Crystal record: TiNb3Si8 (Cm)

This crystal was modelled from HfSi2 (Cmcm) by replacing Hf by Nb, then replacing 25% of the Nb by Ti in an ordered pattern.

Method
The geometry is from r2SCAN (our DFT code, 500 eV cutoff) under symmetry constraints. Values from PBEsol (our DFT code) and the machine-learned potential MACE-MPA-0 follow a separate relaxation.

Computing times, on virtual CPUs of a shared AMD EPYC server
Method | k-points | One run
r2SCAN (our DFT code) | 6×6×5 | 1.7 min on 1 CPU
PBEsol (our DFT code) | 6×6×5 | 47 s on 1 CPU
r2SCAN-L (VASP) | 6×6×5 | not given
LAK (VASP) | 6×6×5 | not given
MACE-MPA-0 | n/a | 1.2 s on 1 CPU
One run is the wall time to compute the 12-atom cell from scratch, at fixed geometry with those k-points, plus any analysis of its bands, orbitals and charges, which differs between methods.

The density of states is a broadened average over interpolated bands, and can be 20% or more from the value at the Fermi level itself.

Properties
Property | Method and value
Formation energy (eV/atom) | r2SCAN gives −0.435, PBEsol gives −0.540, MACE-MPA-0 gives −0.486
Volume per atom (Å³) | r2SCAN gives 14.80, PBEsol gives 14.55, MACE-MPA-0 gives 14.77
Bulk modulus (GPa) | PBEsol gives 160, MACE-MPA-0 gives 168
Density of states within 0.4 eV of E_F (states/eV per atom) | r2SCAN gives 0.40, PBEsol gives 0.43

It has no band gap in r2SCAN, and the states at the Fermi level are mainly Nb d and Si p.

Stability
At 0 K, r2SCAN finds no imaginary vibration at the zone centre. Its r2SCAN energy of mixing from NbSi2 and TiSi2 in the Cmcm structure is +4 meV/atom.

Structure
The crystal is monoclinic (Cm). Its primitive cell in extended XYZ format, in Å:
12
Lattice="-3.5451 -0.0004 -3.5713 3.5451 0.0004 -3.5713 -1.7734 -7.0162 0" pbc="T T T"
Si 1.786 -0.763 -2.678
Si -1.786 -0.777 -2.678
Si -0.001 -6.184 -4.466
Si -3.546 -6.185 -4.462
Si -0.018 -3.531 -6.25
Si 0.017 -3.528 -2.678
Si -1.772 -3.536 -4.476
Si 1.773 -3.535 -4.452
Ti -1.778 -5.515 -6.25
Nb -1.769 -5.494 -2.678
Nb 0 -1.525 -4.459
Nb 0 -1.525 -0.898